Relaxed structures: SiS2

In SiS2, one Si atom in 8 was replaced by Cr, Zn or Se. All runs used one cell of 24 atoms, in which the atoms and the lattice relaxed.

Cr substituting for Si in SiS2 (I-42d), 1 in 8, relaxed in r2SCAN (our DFT code):
{"group": "I-4", "cell": {"a": 7.8, "c": 17.774}, "sites": [["Cr", "2d", 0, 0.5, 0.75], ["S", "8g", 0.0124, 0.2368, 0.4393], ["S", "8g", 0.0154, 0.7341, 0.1877], ["S", "8g", 0.0161, 0.7291, 0.6843], ["S", "8g", 0.0177, 0.2331, 0.9377], ["Si", "2a", 0, 0, 0], ["Si", "2b", 0, 0, 0.5], ["Si", "2c", 0, 0.5, 0.25], ["Si", "8g", 0.2463, 0.2525, 0.3766]]}

Cr substituting for Si in SiS2 (I-42d), 1 in 8, relaxed in PBEsol (Quantum ESPRESSO):
{"group": "I-4", "cell": {"a": 7.691, "c": 17.65}, "sites": [["Cr", "2d", 0, 0.5, 0.75], ["S", "8g", 0.0075, 0.2411, 0.4391], ["S", "8g", 0.0104, 0.7386, 0.1877], ["S", "8g", 0.0124, 0.7335, 0.6857], ["S", "8g", 0.0135, 0.2376, 0.9376], ["Si", "2a", 0, 0, 0], ["Si", "2b", 0, 0, 0.5], ["Si", "2c", 0, 0.5, 0.25], ["Si", "8g", 0.2461, 0.2527, 0.3764]]}

Cr substituting for Si in SiS2 (I-42d), 1 in 8, relaxed in LDA (VASP):
{"group": "I-4", "cell": {"a": 7.45, "c": 17.856}, "sites": [["Cr", "2d", 0, 0.5, 0.75], ["S", "8g", 0.0018, 0.2463, 0.4389], ["S", "8g", 0.0049, 0.744, 0.1877], ["S", "8g", 0.0074, 0.7401, 0.6863], ["S", "8g", 0.008, 0.2431, 0.9374], ["Si", "2a", 0, 0, 0], ["Si", "2b", 0, 0, 0.5], ["Si", "2c", 0, 0.5, 0.25], ["Si", "8g", 0.2459, 0.2526, 0.3761]]}

Cr substituting for Si in SiS2 (I-42d), 1 in 8, relaxed in HSE06 (VASP):
{"group": "I-4", "cell": {"a": 7.855, "c": 17.667}, "sites": [["Cr", "2d", 0, 0.5, 0.75], ["S", "8g", 0.0149, 0.2345, 0.4392], ["S", "8g", 0.0175, 0.7268, 0.6837], ["S", "8g", 0.0184, 0.732, 0.1878], ["S", "8g", 0.0197, 0.2311, 0.9378], ["Si", "2a", 0, 0, 0], ["Si", "2b", 0, 0, 0.5], ["Si", "2c", 0, 0.5, 0.25], ["Si", "8g", 0.2467, 0.2519, 0.3767]]}

Zn substituting for Si in SiS2 (I-42d), 1 in 8, spin-polarized, relaxed in r2SCAN (our DFT code):
{"group": "I-4", "cell": {"a": 7.655, "c": 18.158}, "sites": [["S", "8g", 0.0065, 0.2428, 0.4415], ["S", "8g", 0.0141, 0.7357, 0.187], ["S", "8g", 0.0144, 0.755, 0.6828], ["S", "8g", 0.0178, 0.2364, 0.9374], ["Si", "2a", 0, 0, 0], ["Si", "2b", 0, 0, 0.5], ["Si", "2c", 0, 0.5, 0.25], ["Si", "8g", 0.2412, 0.2491, 0.3765], ["Zn", "2d", 0, 0.5, 0.75]]}

Zn substituting for Si in SiS2 (I-42d), 1 in 8, spin-polarized, relaxed in PBEsol (Quantum ESPRESSO):
{"group": "I-4", "cell": {"a": 7.463, "c": 18.188}, "sites": [["S", "8g", 0.0012, 0.2493, 0.4414], ["S", "8g", 0.0057, 0.7605, 0.6826], ["S", "8g", 0.0085, 0.7426, 0.1872], ["S", "8g", 0.0108, 0.243, 0.9372], ["Si", "2a", 0, 0, 0], ["Si", "2b", 0, 0, 0.5], ["Si", "2c", 0, 0.5, 0.25], ["Si", "8g", 0.2416, 0.2475, 0.376], ["Zn", "2d", 0, 0.5, 0.75]]}

Zn substituting for Si in SiS2 (I-42d), 1 in 8, spin-polarized, relaxed in LDA (VASP):
{"group": "I-4", "cell": {"a": 7.237, "c": 18.379}, "sites": [["S", "8g", 0.0014, 0.2358, 0.6826], ["S", "8g", 0.0018, 0.7451, 0.4414], ["S", "8g", 0.0036, 0.7482, 0.1874], ["S", "8g", 0.0044, 0.2481, 0.9368], ["Si", "2a", 0, 0, 0], ["Si", "2b", 0, 0, 0.5], ["Si", "2c", 0, 0.5, 0.25], ["Si", "8g", 0.2426, 0.2466, 0.3755], ["Zn", "2d", 0, 0.5, 0.75]]}

Zn substituting for Si in SiS2 (I-42d), 1 in 8, spin-polarized, relaxed in HSE06 (our DFT code):
{"group": "I-4", "cell": {"a": 7.824, "c": 18.221}, "sites": [["S", "8g", 0.0057, 0.724, 0.6689], ["S", "8g", 0.0122, 0.2369, 0.4409], ["S", "8g", 0.0198, 0.2305, 0.9389], ["S", "8g", 0.0276, 0.7326, 0.1888], ["Si", "2a", 0, 0, 0], ["Si", "2b", 0, 0, 0.5], ["Si", "2c", 0, 0.5, 0.25], ["Si", "8g", 0.2449, 0.2483, 0.3796], ["Zn", "2d", 0, 0.5, 0.75]]}

Se substituting for Si in SiS2 (I-42d), 1 in 8, relaxed in r2SCAN (our DFT code):
{"group": "I-4", "cell": {"a": 7.953, "c": 17.513}, "sites": [["S", "8g", 0.0102, 0.2372, 0.442], ["S", "8g", 0.0155, 0.7284, 0.1859], ["S", "8g", 0.0253, 0.7637, 0.683], ["S", "8g", 0.0257, 0.2304, 0.9374], ["Se", "2d", 0, 0.5, 0.75], ["Si", "2a", 0, 0, 0], ["Si", "2b", 0, 0, 0.5], ["Si", "2c", 0, 0.5, 0.25], ["Si", "8g", 0.2385, 0.2552, 0.3778]]}

Se substituting for Si in SiS2 (I-42d), 1 in 8, relaxed in PBEsol (Quantum ESPRESSO):
{"group": "I-4", "cell": {"a": 7.855, "c": 17.337}, "sites": [["S", "8g", 0.0061, 0.2411, 0.4419], ["S", "8g", 0.0118, 0.7329, 0.186], ["S", "8g", 0.0209, 0.7674, 0.6834], ["S", "8g", 0.0216, 0.2349, 0.9374], ["Se", "2d", 0, 0.5, 0.75], ["Si", "2a", 0, 0, 0], ["Si", "2b", 0, 0, 0.5], ["Si", "2c", 0, 0.5, 0.25], ["Si", "8g", 0.2387, 0.2547, 0.3777]]}

Se substituting for Si in SiS2 (I-42d), 1 in 8, relaxed in LDA (VASP):
{"group": "I-4", "cell": {"a": 7.623, "c": 17.505}, "sites": [["S", "8g", 0.0025, 0.2468, 0.4423], ["S", "8g", 0.0077, 0.7384, 0.1863], ["S", "8g", 0.0145, 0.774, 0.6832], ["S", "8g", 0.0154, 0.24, 0.937], ["Se", "2d", 0, 0.5, 0.75], ["Si", "2a", 0, 0, 0], ["Si", "2b", 0, 0, 0.5], ["Si", "2c", 0, 0.5, 0.25], ["Si", "8g", 0.2393, 0.254, 0.3775]]}

Se substituting for Si in SiS2 (I-42d), 1 in 8, relaxed in HSE06 (VASP):
{"group": "I-4", "cell": {"a": 7.991, "c": 17.451}, "sites": [["S", "8g", 0.0116, 0.235, 0.4418], ["S", "8g", 0.0173, 0.7266, 0.1859], ["S", "8g", 0.0271, 0.7597, 0.6832], ["S", "8g", 0.028, 0.2286, 0.9376], ["Se", "2d", 0, 0.5, 0.75], ["Si", "2a", 0, 0, 0], ["Si", "2b", 0, 0, 0.5], ["Si", "2c", 0, 0.5, 0.25], ["Si", "8g", 0.2384, 0.2553, 0.3779]]}
